Crystal record: InAl3C3 (P63/mmc)

InAl3C3 was derived from GaAl3C3 (P63/mmc; itself made from ScAl3C3 by substitution) by replacing Ga by In.

How was it computed?
We optimised the atoms and lattice with plane-wave PBE in VASP, keeping the symmetry. We then ran the hybrid HSE06@PBE (GPAW) on the result. For comparison we relaxed it with the machine-learned potential PET-OMat-S.

Computing times, on virtual CPUs of a shared server
Method | k-points | One run
PBE (VASP) | 12×12×2 | not given
HSE06@PBE (GPAW) | 7×7×1 | 3.2 min on 2 CPUs
PET-OMat-S | n/a | under 1 s on 1 CPU
One run is the wall time to compute the 14-atom cell from scratch, at fixed geometry with those k-points, plus any analysis of its bands, orbitals and charges, which differs between methods.

A machine-learned potential finds that this structure, once disturbed, distorts and gains at least 28 meV per atom. The HSE06@PBE k-mesh misses a band edge, which was reached by a step of 0.33 eV along the PBE bands. The formation energy's elemental references include diamond-cubic C.

Where are the atoms?
{"space_group": "P63/mmc (No. 194)", "abc_angstrom": [3.391, 3.391, 17.192], "angles": [90, 90, 120], "sites": [["C", "2c", 0.3333, 0.6667, 0.25], ["C", "4f", 0.6667, 0.3333, 0.0938], ["Al", "4f", 0.3333, 0.6667, 0.1315], ["Al", "2d", 0.6667, 0.3333, 0.25], ["In", "2a", 0, 0, 0]]}

What does the calculation predict?
Property | Method and value
Band gap (eV) | PBE gives 0.76, HSE06@PBE gives 1.44
Formation energy (eV/atom) | PBE gives 0.162, PET-OMat-S gives 0.176
Volume per atom (Å³) | PBE gives 12.23, PET-OMat-S gives 12.20
Bulk modulus (GPa) | PET-OMat-S gives 134

In PBE the gap is indirect; the valence edge is mainly C p; the conduction edge is mainly In s.

What is known of its stability?
At 0 K, PET-OMat-S finds it unstable, with imaginary vibration in a supercell of 56 atoms (down to 93i cm⁻¹). In PBE it is unstable against its elements.